Cubic KTlZn2F6 from first principles

This crystal was derived from KZnF3 (Pm-3m) by replacing 50% of the K by Tl in an ordered pattern.

How was it computed?
r2SCAN: meta-GGA DFT (VASP), gave the structure
HSE06: hybrid DFT (VASP), at the r2SCAN geometry

Computing times, on virtual CPUs of a shared Intel Xeon server
Method | k-points | One run
r2SCAN (VASP) | 6×6×6 | not given
SCAN (GPAW) | 6×6×6 | 4.6 min on 2 CPUs
TM (VASP) | 6×6×6 | not given
PBE0 (VASP) | 3×3×3 | not given
HSE06 (VASP) | 3×3×3 | not given
HSE06+BSE (VASP) | 5×5×5 | not given
One run is the wall time to compute the 10-atom cell from scratch, at fixed geometry with those k-points, plus any analysis of its bands, orbitals and charges, which differs between methods. The time of a method with +BSE in its name includes its semilocal bands and screening, but not the run whose gap it borrows.

Spin-orbit coupling is left out of the properties listed below, though the crystal holds Tl. For the thermal conductivity, force constants were fitted to randomly displaced supercells, with k-meshes of their own, for the phonons' Boltzmann equation with three-phonon, four-phonon and isotope scattering. The crystal is perfect, ordered and at its 0 K volume, and conduction and scattering by electrons are left out. With r2SCAN or PBEsol, half of about 90 measured crystals came within a fifth and nine in ten within a factor of 2, not counting the softest and most anharmonic, for which no value is given. Heat that tunnels between modes is added, by Wigner's formula. Where no program gave Born charges under r2SCAN, PBEsol's were used, which in eleven tests changed a value by up to 4%. Where vibrations are sensitive to thermal motion, as here, PBEsol has typically come out a sixth too low. A random alloy can conduct several times less than an ordered one, and tens of times less if its masses differ widely. A learned potential lacks long-range dipole forces, and is typically 10 to 25% from DFT.

What does the calculation predict?
Method | Band gap (eV) | Formation energy (eV/atom) | Volume per atom (Å³) | Mean lattice thermal conductivity at 300 K (W/(m K))
r2SCAN | 4.75 | −2.602 | 13.67 | 1.92
HSE06 | 5.69 | n/a | n/a | n/a

In r2SCAN the gap is indirect; the valence edge is mainly Tl s and F p; the conduction edge is mainly Zn s. Excitons were added by the Bethe-Salpeter equation (HSE06+BSE, in VASP), on PBEsol bands moved rigidly to the gap of HSE06. A supercell's folded zone can make an indirect gap and its exciton count as direct. In tests, such excitons' binding energies lay up to 35% above those of published calculations. The ions are held still. In a polar crystal their screening weakens the real binding, at times severalfold if it is well under 1 eV. The equation's k-mesh and limited bands can put its refractive index 5% off, or 10% near the absorption edge. HSE06's gap is often 1 to 3 eV too narrow in a wide-gap crystal, and about 1 eV in a thin film, which puts the excitons too low by as much, and an index up to 15% too high. In HSE06+BSE, the lowest direct exciton's binding energy is 1.24 eV, the lowest bright exciton's energy is 5.44 eV and the mean refractive index at 589 nm is 1.80. The binding energy counts from the smallest direct gap, and that exciton is dark or weak.

What is known of its stability?
At 0 K, PBEsol in the program Quantum ESPRESSO finds no imaginary vibration at the zone centre.

Where are the atoms?
The crystal is cubic (Fm-3m). Its primitive cell in extended XYZ format, in Å:
10
Lattice="4.0891 0 4.0891 0 4.0891 4.0891 -4.0891 0 4.0891" pbc="T T T"
F 0 2.045 2.045
F 0 2.045 6.134
F 2.045 0 2.045
F -2.045 0 2.045
F -2.045 2.045 4.089
F 2.045 2.045 4.089
Tl 0 0 0
K 0 0 4.089
Zn -2.045 2.045 6.134
Zn 2.045 2.045 6.134